Relaxed structures: InAl3N3As

Biaxial strain was applied to InAl3N3As in the (0001) plane. Positive strain is tensile. Indices refer to the conventional cell of the ordered crystal (P3m1). The atoms and the rest of the lattice relaxed, so that the only stress is the imposed one.

InAl3N3As (P3m1), +1% biaxial strain in the (0001) plane, relaxed in PBEsol (VASP):
{"group": "P3m1", "cell": {"a": 3.413, "c": 11.428}, "sites": [["Al", "1b", "1/3", "2/3", 0.4539], ["Al", "1c", "2/3", "1/3", 0.2508], ["Al", "1c", "2/3", "1/3", 0.7826], ["As", "1b", "1/3", "2/3", 0.6713], ["In", "1b", "1/3", "2/3", 0.0164], ["N", "1b", "1/3", "2/3", 0.2109], ["N", "1c", "2/3", "1/3", 0.4166], ["N", "1c", "2/3", "1/3", 0.9455]]}

InAl3N3As (P3m1), +2% biaxial strain in the (0001) plane, relaxed in PBEsol (VASP):
{"group": "P3m1", "cell": {"a": 3.447, "c": 11.341}, "sites": [["Al", "1b", "1/3", "2/3", 0.4534], ["Al", "1c", "2/3", "1/3", 0.2504], ["Al", "1c", "2/3", "1/3", 0.782], ["As", "1b", "1/3", "2/3", 0.6724], ["In", "1b", "1/3", "2/3", 0.0152], ["N", "1b", "1/3", "2/3", 0.211], ["N", "1c", "2/3", "1/3", 0.4168], ["N", "1c", "2/3", "1/3", 0.9466]]}

InAl3N3As (P3m1), +3% biaxial strain in the (0001) plane, relaxed in PBEsol (VASP):
{"group": "P3m1", "cell": {"a": 3.481, "c": 11.25}, "sites": [["Al", "1b", "1/3", "2/3", 0.4529], ["Al", "1c", "2/3", "1/3", 0.2499], ["Al", "1c", "2/3", "1/3", 0.7813], ["As", "1b", "1/3", "2/3", 0.6736], ["In", "1b", "1/3", "2/3", 0.014], ["N", "1b", "1/3", "2/3", 0.2112], ["N", "1c", "2/3", "1/3", 0.4171], ["N", "1c", "2/3", "1/3", 0.9479]]}

InAl3N3As (P3m1), +3% biaxial strain in the (0001) plane, other dimensions held, relaxed in PBEsol (VASP):
{"group": "P3m1", "cell": {"a": 3.481, "c": 11.512}, "sites": [["Al", "1b", "1/3", "2/3", 0.4541], ["Al", "1c", "2/3", "1/3", 0.2506], ["Al", "1c", "2/3", "1/3", 0.7826], ["As", "1b", "1/3", "2/3", 0.6738], ["In", "1b", "1/3", "2/3", 0.0148], ["N", "1b", "1/3", "2/3", 0.21], ["N", "1c", "2/3", "1/3", 0.416], ["N", "1c", "2/3", "1/3", 0.9462]]}
